Relaxed structures: TiMoS4

In TiMoS4, every Ti atom was replaced by V, Zr or Hf. Each began in the structure of TiMoS4, and the atoms and the lattice relaxed within its symmetry.

ZrMoS4 (P-6m2), held on the lattice of TiMoS4, relaxed in PBE+D3(BJ) (GPAW):
{"group": "P-6m2", "cell": {"a": 3.219, "c": 11.853}, "sites": [["Mo", "1d", "1/3", "2/3", 0.5], ["S", "2g", 0, 0, 0.3705], ["S", "2h", "1/3", "2/3", 0.1402], ["Zr", "1a", 0, 0, 0]]}
